Computed properties of In5Te6 (C2/m)

The starting structure is a calculated one from the Alexandria database (agm003292866).

r2SCAN: meta-GGA DFT (our DFT code), gave the structure
HSE06: hybrid DFT (our DFT code), relaxed for itself
PBEsol: plane-wave DFT (our DFT code), relaxed for itself
r2SCAN+rVV10+SOC: meta-GGA DFT (our DFT code), relaxed for itself

Computing times, on virtual CPUs of a shared AMD EPYC server
Method | k-points | One run
r2SCAN (our DFT code) | 5×5×5 | 2.3 min on 1 CPU
r2SCAN (VASP) | 5×5×5 | not given
PBEsol (our DFT code) | 5×5×5 | 92 s on 1 CPU
v2-sregTM (VASP) | 5×5×5 | not given
r2SCAN+rVV10+SOC (our DFT code) | 5×5×5 | 82 s on 4 CPUs
HSE06 (our DFT code) | 5×5×5 | 86 s on 8 CPUs
One run is the wall time to compute the 11-atom cell from scratch, at fixed geometry with those k-points, plus any analysis of its bands, orbitals and charges, which differs between methods.

HSE06 tends to make a metal's bands too wide and its moments too large, so a GGA is often nearer to measurement. The density of states is a broadened average over interpolated bands, and can be 20% or more from the value at the Fermi level itself.

data_In5Te6
_symmetry_space_group_name_H-M 'C2/m'
_symmetry_Int_Tables_number 12
_cell_length_a 7.486
_cell_length_b 12.942
_cell_length_c 7.506
_cell_angle_alpha 90
_cell_angle_beta 109.61
_cell_angle_gamma 90
loop_
_atom_site_label
_atom_site_fract_x
_atom_site_fract_y
_atom_site_fract_z
In1 0 0 0
In2 0 0.3245 0
In3 0 0.1633 0.5
Te1 0.7482 0 0.2416
Te2 0.2507 0.1655 0.2506

Property | Method and value
Formation energy (eV/atom) | r2SCAN gives −0.404, HSE06 gives −0.361, PBEsol gives −0.282, r2SCAN+rVV10+SOC gives −0.397
Volume per atom (Å³) | r2SCAN gives 31.14, HSE06 gives 30.93, PBEsol gives 29.92, r2SCAN+rVV10+SOC gives 30.47
Bulk modulus (GPa) | PBEsol gives 40
Density of states within 0.4 eV of E_F (states/eV per atom) | r2SCAN gives 0.30, HSE06 gives 0.26, PBEsol gives 0.30, r2SCAN+rVV10+SOC gives 0.29
Shear modulus (GPa) | PBEsol gives 21
Debye temperature from elasticity (K) | PBEsol gives 190
Highest phonon at Γ (cm⁻¹) | PBEsol gives 139

It has no band gap in r2SCAN, and the states at the Fermi level are mainly Te p and In s. It has none in HSE06 either.

At 0 K, PBEsol finds no imaginary vibration at the zone centre.